Relaxed structures: TiRhCu2

In TiRhCu2, one Ti atom in 9 was replaced by Sc, Zr or Hf. All runs used one cell of 36 atoms, in which the atoms and the lattice relaxed.

Sc substituting for Ti in TiRhCu2 (I4/mmm), 1 in 9, relaxed in r2SCAN (VASP):
{"group": "I4/mmm", "cell": {"a": 10.739, "c": 8.194}, "sites": [["Cu", "4d", 0, 0.5, 0.25], ["Cu", "16k", 0.1664, 0.3336, 0.25], ["Cu", "16n", 0, 0.1688, 0.252], ["Rh", "2b", 0, 0, 0.5], ["Rh", "8h", 0.1709, 0.1709, 0], ["Rh", "8j", 0, 0.3347, 0.5], ["Sc", "2a", 0, 0, 0], ["Ti", "8h", 0.1664, 0.1664, 0.5], ["Ti", "8i", 0, 0.3326, 0]]}

Sc substituting for Ti in TiRhCu2 (I4/mmm), 1 in 9, relaxed in PBEsol (VASP):
{"group": "I4/mmm", "cell": {"a": 10.699, "c": 8.108}, "sites": [["Cu", "4d", 0, 0.5, 0.25], ["Cu", "16k", 0.1664, 0.3336, 0.25], ["Cu", "16n", 0, 0.1687, 0.252], ["Rh", "2b", 0, 0, 0.5], ["Rh", "8h", 0.1706, 0.1706, 0], ["Rh", "8j", 0, 0.3347, 0.5], ["Sc", "2a", 0, 0, 0], ["Ti", "8h", 0.1664, 0.1664, 0.5], ["Ti", "8i", 0, 0.3325, 0]]}

Zr substituting for Ti in TiRhCu2 (I4/mmm), 1 in 9, relaxed in r2SCAN (VASP):
{"group": "I4/mmm", "cell": {"a": 10.776, "c": 8.178}, "sites": [["Cu", "4d", 0, 0.5, 0.25], ["Cu", "16k", 0.1663, 0.3337, 0.25], ["Cu", "16n", 0, 0.1694, 0.2527], ["Rh", "2b", 0, 0, 0.5], ["Rh", "8h", 0.1712, 0.1712, 0], ["Rh", "8j", 0, 0.3344, 0.5], ["Ti", "8h", 0.1658, 0.1658, 0.5], ["Ti", "8i", 0, 0.3335, 0], ["Zr", "2a", 0, 0, 0]]}

Zr substituting for Ti in TiRhCu2 (I4/mmm), 1 in 9, relaxed in PBEsol (VASP):
{"group": "I4/mmm", "cell": {"a": 10.735, "c": 8.092}, "sites": [["Cu", "4d", 0, 0.5, 0.25], ["Cu", "16k", 0.1663, 0.3337, 0.25], ["Cu", "16n", 0, 0.1693, 0.2527], ["Rh", "2b", 0, 0, 0.5], ["Rh", "8h", 0.171, 0.171, 0], ["Rh", "8j", 0, 0.3344, 0.5], ["Ti", "8h", 0.1658, 0.1658, 0.5], ["Ti", "8i", 0, 0.3335, 0], ["Zr", "2a", 0, 0, 0]]}

Hf substituting for Ti in TiRhCu2 (I4/mmm), 1 in 9, relaxed in r2SCAN (VASP):
{"group": "I4/mmm", "cell": {"a": 10.765, "c": 8.174}, "sites": [["Cu", "4d", 0, 0.5, 0.25], ["Cu", "16k", 0.1664, 0.3336, 0.25], ["Cu", "16n", 0, 0.1687, 0.2517], ["Hf", "2a", 0, 0, 0], ["Rh", "2b", 0, 0, 0.5], ["Rh", "8h", 0.1706, 0.1706, 0], ["Rh", "8j", 0, 0.3341, 0.5], ["Ti", "8h", 0.1659, 0.1659, 0.5], ["Ti", "8i", 0, 0.3335, 0]]}

Hf substituting for Ti in TiRhCu2 (I4/mmm), 1 in 9, relaxed in PBEsol (VASP):
{"group": "I4/mmm", "cell": {"a": 10.727, "c": 8.091}, "sites": [["Cu", "4d", 0, 0.5, 0.25], ["Cu", "16k", 0.1664, 0.3336, 0.25], ["Cu", "16n", 0, 0.1687, 0.2519], ["Hf", "2a", 0, 0, 0], ["Rh", "2b", 0, 0, 0.5], ["Rh", "8h", 0.1706, 0.1706, 0], ["Rh", "8j", 0, 0.3342, 0.5], ["Ti", "8h", 0.1659, 0.1659, 0.5], ["Ti", "8i", 0, 0.3336, 0]]}
